Relaxed structures: WMoTe4

In WMoTe4, one Te atom in 16 (next to 3 Mo) was replaced by Se, Sb or I. All runs used one cell of 24 atoms, in which the atoms and the lattice relaxed.

Se substituting for Te (next to 3 Mo) in WMoTe4 (P-6m2), 1 in 16, relaxed in rev-vdW-DF2 (VASP):
{"group": "P3m1", "cell": {"a": 7.039, "c": 14.047}, "sites": [["Mo", "1c", "2/3", "1/3", 0.5018], ["Mo", "3d", 0.1634, 0.3267, 0.5021], ["Se", "1a", 0, 0, 0.6165], ["Te", "1a", 0, 0, 0.3689], ["Te", "1c", "2/3", "1/3", 0.1295], ["Te", "1c", "2/3", "1/3", 0.8695], ["Te", "3d", 0.0004, 0.5002, 0.6311], ["Te", "3d", 0.0011, 0.5006, 0.3732], ["Te", "3d", 0.1661, 0.3323, 0.8692], ["Te", "3d", 0.1669, 0.3338, 0.1297], ["W", "1a", 0, 0, 0.9999], ["W", "3d", 0.0004, 0.5002, 0.9993]]}

Sb substituting for Te (next to 3 Mo) in WMoTe4 (P-6m2), 1 in 16, relaxed in rev-vdW-DF2 (VASP):
{"group": "P3m1", "cell": {"a": 7.092, "c": 13.795}, "sites": [["Mo", "1c", "2/3", "1/3", 0.5045], ["Mo", "3d", 0.167, 0.3339, 0.5036], ["Sb", "1a", 0, 0, 0.6361], ["Te", "1a", 0, 0, 0.3736], ["Te", "1c", "2/3", "1/3", 0.1278], ["Te", "1c", "2/3", "1/3", 0.8652], ["Te", "3d", 0.0008, 0.5004, 0.6336], ["Te", "3d", 0.1658, 0.3317, 0.8647], ["Te", "3d", 0.1668, 0.3336, 0.1285], ["Te", "3d", 0.5005, 0.0011, 0.3723], ["W", "1a", 0, 0, 0.9966], ["W", "3d", 0.0009, 0.5004, 0.996]]}

I substituting for Te (next to 3 Mo) in WMoTe4 (P-6m2), 1 in 16, relaxed in rev-vdW-DF2 (VASP):
{"group": "P3m1", "cell": {"a": 7.07, "c": 14.073}, "sites": [["I", "1a", 0, 0, 0.6308], ["Mo", "1c", "2/3", "1/3", 0.4996], ["Mo", "3d", 0.1699, 0.3398, 0.4999], ["Te", "1a", 0, 0, 0.372], ["Te", "1c", "2/3", "1/3", 0.1295], ["Te", "1c", "2/3", "1/3", 0.8702], ["Te", "3d", 0.0009, 0.5004, 0.3699], ["Te", "3d", 0.1667, 0.3333, 0.8703], ["Te", "3d", 0.1667, 0.3334, 0.1295], ["Te", "3d", 0.5006, 0.0013, 0.6299], ["W", "1a", 0, 0, 0.9999], ["W", "3d", 0.5, 0.0001, 0.9998]]}
